Tetragonal KLaMnO4 from first principles

The starting structure is that of KLaTiO4 (P4/nmm), with Ti replaced by Mn.

Method
VASP relaxed the atoms and the lattice in PBE+U, with PBE PAW potentials (O, K_sv, Mn_pv, La), a 520 eV cutoff, Gaussian smearing of 0.05 eV, U = 3.9 eV on Mn d and 6×6×2 k-points along the computed cell's own vectors. r2SCAN was run once at that geometry, with no U, from the same starting spins. The spins are collinear and spin–orbit coupling is left out, so no moment has an orbital part. An atom's moment is the part within a sphere round it, so the atoms' moments needn't add up to the cell's. In a test, such moments on V to Ni lay typically 0.2 to 0.4 μB from measured ordered moments. In a test, a search of spin orders like the one below ended with antiparallel spins for three in four known antiferromagnets, and with parallel ones for seven in eight ferromagnets.

Computing times, on virtual CPUs of a shared server
Method | k-points | Work | Runs | Total CPU time
PBE+U (VASP) | 6×6×2 | 1 cell of 14 atoms, relaxed | 7 | 4.3 h
r2SCAN (VASP) | 6×6×2 | 1 cell of 14 atoms, fixed geometry | 1 | 26 min
A total includes any relaxation, mostly from another method's geometry, and further runs for band edges, spin states, other properties or references, whose cells and meshes can differ.

In a metal, r2SCAN tends to overstate moments. The PBE+U formation energy is against the pure elements, each relaxed by the same method but with no U on Mn. It includes the fitted corrections of Wang et al. (2021) that the Materials Project uses: −0.687 eV for each O and −1.668 eV for each Mn. In a test on known compounds, such values lay typically 0.05 eV per atom from measured enthalpies, and over 0.18 in one case of ten. It doesn't show whether the crystal is stable against other compounds.

Structure
The crystal is tetragonal (P4/nmm). Its 14-atom cell in extended XYZ format, in Å:
14
Lattice="3.8395 0 0 0 3.8395 0 0 0 13.3209" pbc="T T T"
O 0 0 3.025
O 1.92 1.92 3.025
O 1.92 1.92 10.296
O 0 0 10.296
O 0 1.92 8.197
O 1.92 0 5.123
O 0 1.92 12.347
O 1.92 0 0.974
K 0 1.92 5.399
K 1.92 0 7.922
Mn 1.92 0 3.367
Mn 0 1.92 9.954
La 0 1.92 1.428
La 1.92 0 11.893

Spin moments in μB, in the same order of atoms:
PBE+U: −0.06 −0.06 −0.06 −0.06 0.01 0.01 −0.03 −0.03 0.00 0.00 3.06 3.06 0.01 0.01
r2SCAN: 0.01 0.01 0.01 0.01 0.14 0.14 −0.02 −0.02 0.00 0.00 2.75 2.75 0.00 0.00

Results
Property | Method and value
Net spin moment of the 14-atom cell | PBE+U gives 6.00 μB, r2SCAN gives 6.00 μB
Formation energy | PBE+U gives −2.595 eV/atom
Volume | PBE+U gives 14.03 Å³ per atom

In PBE+U the state given has parallel spins, and no gap or one of under 0.1 eV. Its spins started with sizes of 5 μB on Mn. The crystal was first relaxed from a start with parallel spins, and two other patterns of signs were then tried at that geometry. The first state is the one given. The nearest other had antiparallel spins that cancel, and lay 1 meV per atom of Mn above it. So small a difference leaves the true order open. The relaxation kept the symmetry of the atoms and their starting spins. Any distortions of under 0.02 Å were then averaged out.